Crystal record: CaAu2Ga3 (P6/mmm)

CaAu2Ga3 was derived from CaPd2Ga3 (P6/mmm) by replacing Pd by Au.

r2SCAN: meta-GGA DFT (our DFT code), gave the structure
HSE06: hybrid DFT (our DFT code), relaxed for itself

Computing times, on virtual CPUs of a shared Intel Xeon server
Method | k-points | One run
r2SCAN (our DFT code) | 8×8×9 | 59 s on 1 CPU
r2SCAN+SOC (our DFT code) | 8×8×9 | 1.8 min on 1 CPU
TM (VASP) | 8×8×9 | not given
HSE06 (our DFT code) | 7×7×7 | 41 s on 6 CPUs
HSE12+SOC (our DFT code) | 7×7×7 | 2.6 min on 16 CPUs
One run is the wall time to compute the 6-atom cell from scratch, at fixed geometry with those k-points, plus any analysis of its bands, orbitals and charges, which differs between methods.

A machine-learned potential finds that this structure, once disturbed, distorts and gains at least 41 meV per atom. The plasma energy is the unscreened one, from the bands' slopes on the Fermi surface, which was sampled on a fine grid of its own, and not on the k-mesh. It is not the plasmon's energy, which is shifted by transitions between bands. Among metals that have been measured, Drude fits to optical data mostly come within 10% of such values for simple and noble metals. They are up to about 40% lower for transition metals and their compounds, and lower still for strongly correlated ones. The mean over directions is a root mean square. Spin-orbit coupling can matter with Au: in tests on metals with 5d elements, it lowered the plasma energy by 5% typically and 17% at most. The product ρλ of resistivity and mean free path follows from the Fermi surface alone, which was sampled on a fine grid of its own, and not on the k-mesh. It assumes one mean free path λ for all electrons, and gives neither ρ nor λ by itself. The smaller it is, the less resistivity a thin film's or wire's surfaces add. As a guide to real films it is rough: among metals that have been measured, fits to resistivity against thickness match it for some, and are larger for most, at times tenfold. The mean over directions is a harmonic one. Spin-orbit coupling can matter with Au: in tests on W and Pt, it raised ρλ by 10 to 25%. HSE06 tends to make a metal's bands too wide and its moments too large, so a GGA is often nearer to measurement.

The crystal is hexagonal (P6/mmm). Its primitive cell in POSCAR format:
CaAu2Ga3
1.0
5.4919 0 0
-2.7459 4.7561 0
0 0 4.386
Ca Ga Au
1 3 2
Direct
0 0 0
0.5 0 0.5
0.5 0.5 0.5
0 0.5 0.5
0.3333 0.6667 0
0.6667 0.3333 0

At 0 K, PBEsol in our DFT code finds it unstable, with imaginary vibration at the zone centre (down to 29i cm⁻¹).

Property | Method and value
Formation energy (eV/atom) | r2SCAN gives −0.439, HSE06 gives −0.427
Volume per atom (Å³) | r2SCAN gives 19.09, HSE06 gives 19.30
Drude plasma energy (mean over directions), in eV | r2SCAN gives 6.78
Resistivity times mean free path, ρλ (mean over directions), in 10⁻¹⁶ Ω m² | r2SCAN gives 12.1

It has no band gap in r2SCAN. It has none in HSE06 or HSE12+SOC either. BLYP in the program Quantum ESPRESSO disagrees on the volume per atom, giving 21.64 Å³.